Crystal record: KScTi2O6 (Pmm2)

The starting structure is that of BaTiO3 (P4mm), with Ba replaced by equal parts of K and Sc in one ordered arrangement.

How was it computed?
The geometry is from PBE (VASP, 520 eV cutoff) under symmetry constraints. Single-point runs followed with mBJ (VASP) and local-orbital PBEsol+U (SIESTA; U = 2.5 eV on Ti 3d). Values from the machine-learned potential MACE-MPA-0 follow a separate relaxation.

Computing times, on virtual CPUs of a shared server
Method | k-points | One run
PBE (VASP) | 7×3×5 | not given
PBEsol+U (SIESTA) | 7×3×5 | 1.7 min on 4 CPUs
mBJ (VASP) | 7×3×5 | not given
MACE-MPA-0 | n/a | under 1 s on 1 CPU
One run is the wall time to compute the 10-atom cell from scratch, at fixed geometry with those k-points, plus any analysis of its bands, orbitals and charges, which differs between methods.

A machine-learned potential finds that this structure, once disturbed, distorts and gains at least 40 meV per atom.

Where are the atoms?
The crystal is orthorhombic (Pmm2). Its primitive cell in POSCAR format:
KScTi2O6
1.0
3.4915 0 0
0 7.5523 0
0 0 4.8864
O K Sc Ti
6 1 1 2
Direct
0.5 0.7599 0.0213
0 0 0.0263
0 0.8168 0.5073
0.5 0.2401 0.0213
0 0.5 0.8379
0 0.1832 0.5073
0.5 0.5 0.3788
0.5 0 0.266
0 0.7528 0.8569
0 0.2472 0.8569

Sc has 8 O at 2.10 to 2.52 Å; Ti has 5 O at 1.78 to 2.04 Å.

What does the calculation predict?
Band gap (eV): PBE gives 2.97, mBJ gives 3.99, PBEsol+U gives 3.31
Formation energy (eV/atom): PBE gives −2.977, MACE-MPA-0 gives −3.107
Volume per atom (Å³): PBE gives 12.88, MACE-MPA-0 gives 13.04

In PBE the gap is indirect; the valence edge is mainly O p; the conduction edge is mainly Ti d.

What is known of its stability?
At 0 K, MACE-MPA-0 finds it unstable, with imaginary vibration at the zone centre (down to 29i cm⁻¹).